Relaxed structures: MgTmSn

Films of MgTmSn with (100) faces were cut to different thicknesses. Each has the bulk's composition, and bare surfaces. The in-plane lattice was held at the bulk's, and all atoms relaxed.

MgTmSn (I4/mmm), spin-polarized, relaxed in PBEsol (our DFT code):
{"group": "I4/mmm", "cell": {"a": 4.37, "c": 15.974}, "sites": [["Mg", "4c", 0, 0.5, 0], ["Sn", "4e", 0, 0, 0.3685], ["Tm", "4e", 0, 0, 0.1694]]}

MgTmSn (I4/mmm), spin-polarized, relaxed in r2SCAN (VASP):
{"group": "I4/mmm", "cell": {"a": 4.403, "c": 15.985}, "sites": [["Mg", "4c", 0, 0.5, 0], ["Sn", "4e", 0, 0, 0.368], ["Tm", "4e", 0, 0, 0.1678]]}

The (100) surface of MgTmSn (I4/mmm), 4.4 Å film, spin-polarized, relaxed in PBEsol (our DFT code):
12
Lattice="15.9744 0 0 0 4.37 0 0 0 15.185" pbc="T T F"
Mg 0 0 6.468
Mg 7.987 0 6.474
Sn 2.015 2.185 6.572
Tm 5.176 2.185 6.648
Tm 10.798 2.185 6.648
Sn 13.959 2.185 6.572
Tm 2.811 0 8.537
Tm 13.163 0 8.537
Sn 5.972 0 8.613
Sn 10.002 0 8.613
Mg 0 2.185 8.711
Mg 7.987 2.185 8.717
